TiPt3S3TeSe4 (Cm)

This crystal was built from TiPt3S3Se5 (Cm; itself made from PtSe2 by substitution) by replacing 20% of the Se by Te in an ordered pattern.

How was it computed?
We optimised the atoms and lattice with plane-wave r2SCAN+D3(BJ) in VASP, keeping the symmetry. For comparison we relaxed it with rev-vdW-DF2 (Quantum ESPRESSO).

Computing times, on virtual CPUs of a shared Intel Xeon server
Method | k-points | One run
r2SCAN+D3(BJ) (VASP) | 8×5×8 | not given
r2SCAN+D3(BJ) (GPAW) | 8×5×8 | 22 min on 8 CPUs
rev-vdW-DF2 (Quantum ESPRESSO) | 8×5×8 | not given
One run is the wall time to compute the 12-atom cell from scratch, at fixed geometry with those k-points, plus any analysis of its bands, orbitals and charges, which differs between methods.

The formation energy's elemental references include the S8 molecule. The density of states is a broadened average over interpolated bands, and can be 20% or more from the value at the Fermi level itself.

Where are the atoms?
data_TiPt3S3TeSe4
_symmetry_space_group_name_H-M 'Cm'
_symmetry_Int_Tables_number 8
_cell_length_a 23.171
_cell_length_b 3.642
_cell_length_c 6.194
_cell_angle_alpha 90
_cell_angle_beta 101.58
_cell_angle_gamma 90
loop_
_atom_site_label
_atom_site_fract_x
_atom_site_fract_y
_atom_site_fract_z
S1 0.7952 0 0.1014
S2 0.0705 0 0.4065
S3 0.6938 0 0.3593
Ti1 0.5094 0 0.4745
Te1 0.3137 0 0.6199
Se1 0.949 0 0.6475
Se2 0.4345 0 0.1348
Se3 0.5627 0 0.9091
Se4 0.1794 0 0.8458
Pt1 0.0039 0 0.0409
Pt2 0.2442 0 0.2276
Pt3 0.7436 0 0.7327

What does the calculation predict?
Formation energy (eV/atom): r2SCAN+D3(BJ) gives −0.652
Volume per atom (Å³): r2SCAN+D3(BJ) gives 21.33, rev-vdW-DF2 gives 21.07
Density of states within 0.4 eV of E_F (states/eV per atom): r2SCAN+D3(BJ) gives 0.16, rev-vdW-DF2 gives 0.26

It has no band gap in r2SCAN+D3(BJ), and the states at the Fermi level are mainly Se p and Pt d.